Computed properties of Cu2Bi2O2SSe (P4mm)

The starting structure is a calculated one from the Open Quantum Materials Database.

Method
We optimised the atoms and lattice with plane-wave r2SCAN+D3(BJ) in our DFT code, keeping the symmetry. We then ran the hybrid HSE06+D3(BJ) (VASP) on the result. For comparison we relaxed it with rVV10 (our DFT code).

Computing times, on virtual CPUs of a shared AMD EPYC server
Method | k-points | One run
r2SCAN+D3(BJ) (our DFT code) | 6×6×3 | 41 s on 1 CPU
r2SCAN+D3(BJ) (VASP) | 6×6×3 | not given
rVV10 (our DFT code) | 6×6×3 | 32 s on 1 CPU
r2SCAN+rVV10 (our DFT code) | 6×6×3 | 24 s on 1 CPU
HISS (our DFT code) | 4×4×2 | 82 s on 1 CPU
HSE06+D3(BJ) (VASP) | 4×4×2 | not given
One run is the wall time to compute the 8-atom cell from scratch, at fixed geometry with those k-points, plus any analysis of its bands, orbitals and charges, which differs between methods. Semilocal runs correct the energies, forces and stresses of HISS (our DFT code) and HSE06+D3(BJ) (VASP) for a coarse k-mesh, and a single run's time leaves them out.

Spin-orbit coupling is left out of the properties listed below, though the crystal holds Bi. The formation energy's elemental references include the S8 molecule. The HSE06+D3(BJ) k-mesh is coarse, which can put its gap about 0.1 eV off.

Properties
Property | r2SCAN+D3(BJ) | HSE06+D3(BJ) | rVV10
Band gap (eV) | 0.76 | 1.33 | 0.38
Formation energy (eV/atom) | −0.784 | n/a | −0.751
Volume per atom (Å³) | 16.37 | n/a | 17.51
Bulk modulus (GPa) | n/a | n/a | 77
Harmonic-mean electron mass (m_e) | 0.273 | 0.318 | 0.203
Harmonic-mean hole mass (m_e) | 0.65 | 0.60 | n/a

In r2SCAN+D3(BJ) the gap is indirect.

Experiment
The measured band gap is 0.89 eV (Richard et al., 2012; on samples of about this composition whose sites are disordered), while HSE06+D3(BJ) gives 1.33 eV.

Stability
At 0 K, rVV10 finds no imaginary vibration at the zone centre.

Structure
The crystal is tetragonal (P4mm). Its primitive cell in fractional coordinates:
a, b, c = 3.872, 3.872, 8.736 Å; α, β, γ = 90°, 90°, 90°
O 0.5 0 0.1413
O 0 0.5 0.1413
S 0.5 0.5 0.8133
Cu 0.5 0 0.6618
Cu 0 0.5 0.6618
Se 0 0 0.475
Bi 0 0 0.9998
Bi 0.5 0.5 0.2887

Bi has 4 O at 2.30 to 2.33 Å.